Orthorhombic CaLuMn2O6 from first principles

The starting structure is Materials Project mp-1227180. With the Lu_3 pseudopotential, Lu's bonds to O and F come out up to about 1% shorter than in all-electron runs with the same functional, and volumes up to 4% smaller.

Method
VASP relaxed the atoms and the lattice in PBE+U, with PBE PAW potentials (O, Ca_pv, Mn_pv, Lu_3), a 520 eV cutoff, Gaussian smearing of 0.05 eV, U = 3.9 eV on Mn d and 3×4×4 k-points along the computed cell's own vectors. r2SCAN was run once at that geometry, with no U, from the same starting spins. The spins are collinear and spin–orbit coupling is left out, so no moment has an orbital part. An atom's moment is the part within a sphere round it, so the atoms' moments needn't add up to the cell's. In a test, such moments on V to Ni lay typically 0.2 to 0.4 μB from measured ordered moments. In a test, a search of spin orders like the one below ended with antiparallel spins for three in four known antiferromagnets, and with parallel ones for seven in eight ferromagnets.

Computing times, on virtual CPUs of a shared Intel Xeon server
Method | k-points | Work | Runs | Total CPU time
PBE+U (VASP) | 3×4×4 | 1 cell of 20 atoms, relaxed | 6 | 1.8 h
r2SCAN (VASP) | 3×4×4 | 1 cell of 20 atoms, fixed geometry | 1 | 33 min
A total includes any relaxation, mostly from another method's geometry, and further runs for band edges, spin states, other properties or references, whose cells and meshes can differ.

In a metal, r2SCAN tends to overstate moments. The PBE+U formation energy is against the pure elements, each relaxed by the same method but with no U on Mn. It includes the fitted corrections of Wang et al. (2021) that the Materials Project uses: −0.687 eV for each O and −1.668 eV for each Mn. In a test on known compounds, such values lay typically 0.05 eV per atom from measured enthalpies, and over 0.18 in one case of ten. It doesn't show whether the crystal is stable against other compounds.

Results
Net spin moment of the 20-atom cell: PBE+U gives 14.00 μB, r2SCAN gives 14.00 μB
Formation energy: PBE+U gives −2.807 eV/atom
Volume: PBE+U gives 11.01 Å³ per atom

In PBE+U the state given has parallel spins, and no gap or one of under 0.1 eV. Its spins started with sizes of 5 μB on Mn. The crystal was first relaxed from a start with parallel spins, and two other patterns of signs were then tried at that geometry. The first state is the one given. The nearest other had antiparallel spins that cancel, and lay 49 meV per atom of Mn above it. An order that wasn't tried may lie lower. The relaxation kept the symmetry of the atoms and their starting spins. Any distortions of under 0.02 Å were then averaged out.

Structure
The crystal is orthorhombic, Pmc21 (No. 26), with a = 7.536 Å, b = 5.279 Å, c = 5.534 Å. These and the sites are of the conventional cell, and the computed one has 20 atoms.

Element | Site | Position | Spin moment in PBE+U (μB) | Spin moment in r2SCAN (μB)
O | 4c | 0.1866, 0.4526, 0.3000 | −0.06 | 0.00
O | 4c | 0.2846, 0.0615, 0.6921 | −0.07 | 0.00
O | 2a | 0, 0.1397, 0.9638 | −0.08 | −0.02
O | 2b | 1/2, 0.3340, 0.0301 | −0.05 | 0.02
Ca | 2b | 1/2, 0.2394, 0.4450 | 0.01 | 0.01
Mn | 4c | 0.2501, 0.2448, 0.0022 | 3.62 | 3.39
Lu | 2a | 0, 0.7327, 0.0728 | 0.02 | 0.02